Relaxed structures: Ca6Pt5Ag

The outermost plane of Ca on both faces of a (010) film of Ca6Pt5Ag was replaced by Mg or Sr. The film has 12 atoms in its cell. They relaxed, at the in-plane lattice that an earlier step gave it.

A (010) film of Ca6Pt5Ag, about 7 Å thick ({110} on the underlying cubic axes), relaxed in PBEsol:
12
Lattice="6.9817 0 0 0 4.8726 0 0 0 18.0144" pbc="T T F"
Ca 1.705 0 6.443
Ca 5.277 0 6.443
Pt 0 2.436 6.701
Pt 3.491 2.436 6.832
Pt 0 0 9.007
Ag 3.491 0 9.007
Ca 1.662 2.436 9.007
Ca 5.32 2.436 9.007
Pt 3.491 2.436 11.182
Pt 0 2.436 11.313
Ca 1.705 0 11.572
Ca 5.277 0 11.572

A (010) film of Ca6Pt5Ag, about 7 Å thick ({110} on the underlying cubic axes), relaxed in r2SCAN:
12
Lattice="6.9817 0 0 0 4.8726 0 0 0 18.0144" pbc="T T F"
Ca 1.706 0 6.397
Ca 5.276 0 6.397
Pt 0 2.436 6.642
Pt 3.491 2.436 6.801
Pt 0 0 9.007
Ag 3.491 0 9.007
Ca 1.654 2.436 9.007
Ca 5.328 2.436 9.007
Pt 3.491 2.436 11.213
Pt 0 2.436 11.372
Ca 1.706 0 11.617
Ca 5.276 0 11.617

A (010) film of Ca6Pt5Ag, about 7 Å thick ({110} on the underlying cubic axes), with Mg for the outermost Ca, relaxed in PBEsol:
12
Lattice="6.9817 0 0 0 4.8726 0 0 0 18.1312" pbc="T T F"
Mg 1.663 0 6.811
Mg 5.318 0 6.811
Pt 0 2.436 6.86
Pt 3.491 2.436 6.91
Pt 0 0 9.066
Ag 3.491 0 9.066
Ca 1.691 2.436 9.066
Ca 5.291 2.436 9.066
Pt 3.491 2.436 11.221
Mg 1.663 0 11.32
Mg 5.318 0 11.32
Pt 0 2.436 11.271

A (010) film of Ca6Pt5Ag, about 7 Å thick ({110} on the underlying cubic axes), with Mg for the outermost Ca, relaxed in r2SCAN:
12
Lattice="6.9817 0 0 0 4.8726 0 0 0 18.1312" pbc="T T F"
Mg 1.658 0 6.788
Mg 5.324 0 6.788
Pt 0 2.436 6.815
Pt 3.491 2.436 6.88
Pt 0 0 9.066
Ag 3.491 0 9.066
Ca 1.685 2.436 9.066
Ca 5.296 2.436 9.066
Mg 1.658 0 11.343
Mg 5.324 0 11.343
Pt 0 2.436 11.316
Pt 3.491 2.436 11.251

A (010) film of Ca6Pt5Ag, about 7 Å thick ({110} on the underlying cubic axes), with Sr for the outermost Ca, relaxed in PBEsol:
12
Lattice="6.9817 0 0 0 4.8726 0 0 0 18.1312" pbc="T T F"
Sr 1.72 0 6.33
Sr 5.261 0 6.33
Pt 0 2.436 6.747
Pt 3.491 2.436 6.876
Pt 0 0 9.066
Ag 3.491 0 9.066
Ca 1.662 2.436 9.066
Ca 5.32 2.436 9.066
Pt 3.491 2.436 11.255
Pt 0 2.436 11.384
Sr 1.72 0 11.802
Sr 5.261 0 11.802

A (010) film of Ca6Pt5Ag, about 7 Å thick ({110} on the underlying cubic axes), with Sr for the outermost Ca, relaxed in r2SCAN:
12
Lattice="6.9817 0 0 0 4.8726 0 0 0 18.1312" pbc="T T F"
Sr 1.722 0 6.272
Sr 5.26 0 6.272
Pt 0 2.436 6.684
Pt 3.491 2.436 6.849
Pt 0 0 9.066
Ag 3.491 0 9.066
Ca 1.653 2.436 9.066
Ca 5.329 2.436 9.066
Pt 3.491 2.436 11.283
Pt 0 2.436 11.448
Sr 1.722 0 11.859
Sr 5.26 0 11.859
